Relaxed structures: FeCo3PtNi3

In FeCo3PtNi3, a fraction x of the Pt atoms was replaced by Pd. Every composition used one cell of 16 atoms with 2 of these sites, and the atoms and the lattice relaxed.

FeCo3PdNi3 (P4mm), spin-polarized, relaxed in PBE (Quantum ESPRESSO) (doubtful):
{"group": "P4mm", "cell": {"a": 3.612, "c": 7.136}, "sites": [["Co", "1b", 0.5, 0.5, 0.0059], ["Co", "2c", 0, 0.5, 0.256], ["Fe", "1a", 0, 0, 0.5001], ["Ni", "1b", 0.5, 0.5, 0.5005], ["Ni", "2c", 0, 0.5, 0.7407], ["Pd", "1a", 0, 0, 0.0001]]}
